Mg2HgZnTe3S (Cm)

Mg2HgZnTe3S was modelled from Mg2HgZnS4 (I-42m) by replacing 75% of the S by Te in an ordered pattern.

Method
We optimised the atoms and lattice with plane-wave r2SCAN in our DFT code, keeping the symmetry. We then ran the hybrid HSE06 (VASP) on the result. For comparison we relaxed it with PBEsol (our DFT code).

Computing times, on virtual CPUs of a shared AMD EPYC server
Method | k-points | One run
r2SCAN (our DFT code) | 6×6×6 | 3 min on 1 CPU
PBEsol (our DFT code) | 6×6×6 | 1.8 min on 1 CPU
r2SCAN+rVV10 (VASP) | 6×6×6 | not given
M06-2X (VASP) | 3×3×3 | not given
HSE06 (VASP) | 3×3×3 | not given
One run is the wall time to compute the 8-atom cell from scratch, at fixed geometry with those k-points, plus any analysis of its bands, orbitals and charges, which differs between methods.

Spin-orbit coupling is left out of the properties listed below, though the crystal holds Hg and Te. The formation energy's elemental references include the S8 molecule.

Structure
The crystal is monoclinic (Cm). Its primitive cell in fractional coordinates:
a, b, c = 7.579, 7.579, 7.582 Å; α, β, γ = 131.35°, 131.35°, 71.68°
Mg 0.21 0.7595 0.4893
Mg 0.7595 0.21 0.4893
Te 0.1435 0.6079 0.9961
Te 0.3937 0.3937 0.5288
Te 0.6079 0.1435 0.9961
S 0.8615 0.8615 0.475
Zn 0.5323 0.5323 0.0389
Hg 0.9914 0.9914 0.9865

Stability
At 0 K, r2SCAN finds no imaginary vibration at the zone centre. Its r2SCAN energy of mixing from Mg2HgZnS4 and Mg2HgZnTe4 in the I-42m structure is +19 meV/atom.

Properties
Method | Band gap (eV) | Formation energy (eV/atom) | Volume per atom (Å³) | Mean static permittivity
r2SCAN | 1.46 | −0.795 | 29.95 | 11.2
HSE06 | 1.86 | n/a | n/a | n/a
PBEsol | 0.99 | −0.626 | 29.35 | n/a

In r2SCAN the gap is direct; the valence edge is mainly Te p. M06-2X typically makes a semiconductor's gap 2.3 eV too wide. The hybrid M06-2X in the program VASP disagrees on the band gap, giving 4.10 eV. VdW-DF2 in the program VASP disagrees on the volume per atom, giving 32.90 Å³.